Relaxed structures: SrCaRu2O6

In SrCaRu2O6, every Sr atom was replaced by Ba or Pb. Each began in the structure of SrCaRu2O6, and the atoms and the lattice relaxed within its symmetry.

BaCaRu2O6 (I-42m), held on the lattice of SrCaRu2O6, spin-polarized, relaxed in PBE (VASP):
{"group": "I-42m", "cell": {"a": 5.494, "c": 8.003}, "sites": [["Ba", "2b", 0, 0, 0.5], ["Ca", "2a", 0, 0, 0], ["O", "4c", 0, 0.5, 0], ["O", "8i", 0.1987, 0.1987, 0.2286], ["Ru", "4d", 0, 0.5, 0.25]]}
